Relaxed structures: LaInO

In LaInO, a fraction x of the In atoms was replaced by Al. Every composition used one cell of 12 atoms with 4 of these sites, and the atoms and the lattice relaxed.

LaInO (P4/nmm), relaxed in r2SCAN (VASP):
{"group": "P4/nmm", "origin": 2, "cell": {"a": 4.085, "c": 8.57}, "sites": [["In", "2c", 0.25, 0.25, 0.4237], ["La", "2c", 0.25, 0.25, 0.8603], ["O", "2a", 0.25, 0.75, 0]]}

LaInO (P4/nmm), relaxed in N12 (VASP):
{"group": "P4/nmm", "origin": 2, "cell": {"a": 4.049, "c": 8.504}, "sites": [["In", "2c", 0.25, 0.25, 0.4211], ["La", "2c", 0.25, 0.25, 0.8607], ["O", "2a", 0.25, 0.75, 0]]}

La4AlIn3O4 (I4mm), relaxed in PBEsol (VASP):
{"group": "I4mm", "cell": {"a": 5.684, "c": 16.881}, "sites": [["Al", "2a", 0, 0, 0.0298], ["In", "2a", 0, 0, 0.5426], ["In", "4b", 0, 0.5, 0.464], ["La", "2a", 0, 0, 0.3221], ["La", "2a", 0, 0, 0.8203], ["La", "4b", 0, 0.5, 0.1786], ["O", "8c", 0.2489, 0.2489, 0.25]]}

La4AlIn3O4 (I4mm), relaxed in N12 (VASP):
{"group": "I4mm", "cell": {"a": 5.683, "c": 16.912}, "sites": [["Al", "2a", 0, 0, 0.0295], ["In", "2a", 0, 0, 0.5423], ["In", "4b", 0, 0.5, 0.4646], ["La", "2a", 0, 0, 0.3206], ["La", "2a", 0, 0, 0.8204], ["La", "4b", 0, 0.5, 0.1788], ["O", "8c", 0.2495, 0.2495, 0.2501]]}

La2AlInO2 (P4mm), relaxed in r2SCAN (VASP):
{"group": "P4mm", "cell": {"a": 4.04, "c": 8.522}, "sites": [["Al", "1b", 0.5, 0.5, 0.5645], ["In", "1a", 0, 0, 0.4361], ["La", "1a", 0, 0, 0.857], ["La", "1b", 0.5, 0.5, 0.1427], ["O", "2c", 0, 0.5, 0.9999]]}

La2AlInO2 (P4mm), relaxed in PBEsol (VASP):
{"group": "P4mm", "cell": {"a": 3.992, "c": 8.437}, "sites": [["Al", "1b", 0.5, 0.5, 0.5689], ["In", "1a", 0, 0, 0.4327], ["La", "1a", 0, 0, 0.8553], ["La", "1b", 0.5, 0.5, 0.1437], ["O", "2c", 0, 0.5, 0.9997]]}

La2AlInO2 (P4mm), relaxed in N12 (VASP):
{"group": "P4mm", "cell": {"a": 3.981, "c": 8.435}, "sites": [["Al", "1b", 0.5, 0.5, 0.5668], ["In", "1a", 0, 0, 0.4363], ["La", "1a", 0, 0, 0.854], ["La", "1b", 0.5, 0.5, 0.1423], ["O", "2c", 0, 0.5, 0.0003]]}

La4Al3InO4 (I4mm), relaxed in PBEsol (VASP):
{"group": "I4mm", "cell": {"a": 5.62, "c": 16.826}, "sites": [["Al", "2a", 0, 0, 0.4778], ["Al", "4b", 0, 0.5, 0.0306], ["In", "2a", 0, 0, 0.962], ["La", "2a", 0, 0, 0.1759], ["La", "2a", 0, 0, 0.6783], ["La", "4b", 0, 0.5, 0.3227], ["O", "8c", 0.2485, 0.2485, 0.2499]]}

La4Al3InO4 (I4mm), relaxed in N12 (VASP):
{"group": "I4mm", "cell": {"a": 5.582, "c": 16.842}, "sites": [["Al", "2a", 0, 0, 0.4786], ["Al", "4b", 0, 0.5, 0.0291], ["In", "2a", 0, 0, 0.9645], ["La", "2a", 0, 0, 0.176], ["La", "2a", 0, 0, 0.6768], ["La", "4b", 0, 0.5, 0.3227], ["O", "8c", 0.2492, 0.2492, 0.2501]]}

LaAlO (P4/nmm), relaxed in r2SCAN (VASP):
{"group": "P4/nmm", "origin": 2, "cell": {"a": 3.996, "c": 8.484}, "sites": [["Al", "2c", 0.25, 0.25, 0.4494], ["La", "2c", 0.25, 0.25, 0.854], ["O", "2a", 0.25, 0.75, 0]]}

LaAlO (P4/nmm), relaxed in N12 (VASP):
{"group": "P4/nmm", "origin": 2, "cell": {"a": 3.915, "c": 8.402}, "sites": [["Al", "2c", 0.25, 0.25, 0.45], ["La", "2c", 0.25, 0.25, 0.8515], ["O", "2a", 0.25, 0.75, 0]]}
